Relaxed structures: Sb

Hydrostatic pressure was applied to Sb. The atoms and the lattice relaxed at each pressure.

Sb (R-3m), relaxed in PBEsol+D3 (GPAW):
{"group": "R-3m", "cell": {"a": 4.298, "c": 10.9}, "sites": [["Sb", "6c", 0, 0, 0.2634]]}

Sb (R-3m), at 0.5 GPa, relaxed in PBEsol+D3 (GPAW):
{"group": "R-3m", "cell": {"a": 4.288, "c": 10.842}, "sites": [["Sb", "6c", 0, 0, 0.2629]]}

Sb (R-3m), at 0.5 GPa, relaxed in LDA (SIESTA):
{"group": "R-3m", "cell": {"a": 4.315, "c": 10.96}, "sites": [["Sb", "6c", 0, 0, 0.2631]]}

Sb (R-3m), at 1 GPa, relaxed in PBEsol+D3 (GPAW):
{"group": "R-3m", "cell": {"a": 4.279, "c": 10.788}, "sites": [["Sb", "6c", 0, 0, 0.2624]]}

Sb (R-3m), at 1 GPa, relaxed in LDA (SIESTA):
{"group": "R-3m", "cell": {"a": 4.306, "c": 10.901}, "sites": [["Sb", "6c", 0, 0, 0.2626]]}

Sb (R-3m), at 2 GPa, relaxed in PBEsol+D3 (GPAW):
{"group": "R-3m", "cell": {"a": 4.261, "c": 10.681}, "sites": [["Sb", "6c", 0, 0, 0.2615]]}

Sb (R-3m), at 2 GPa, relaxed in LDA (SIESTA):
{"group": "R-3m", "cell": {"a": 4.289, "c": 10.799}, "sites": [["Sb", "6c", 0, 0, 0.2616]]}
